Relaxed structures: NbC

The amount of N in NbC was varied, by putting it in place of one C atom in cells of 54, 32 and 16 atoms. In each cell the atoms and the lattice relaxed.

N substituting for C in NbC (Fm-3m), 3.7% N, relaxed in PBEsol:
{"group": "Fm-3m", "cell": {"a": 13.345}, "sites": [["C", "24e", 0, 0, 0.1666], ["C", "32f", 0.1666, 0.1666, 0.1666], ["C", "48i", 0, 0.1661, 0.3339], ["N", "4b", 0, 0, 0.5], ["Nb", "4a", 0, 0, 0], ["Nb", "24e", 0, 0, 0.3302], ["Nb", "32f", 0.1666, 0.1666, 0.3334], ["Nb", "48h", 0, 0.1675, 0.1675]]}
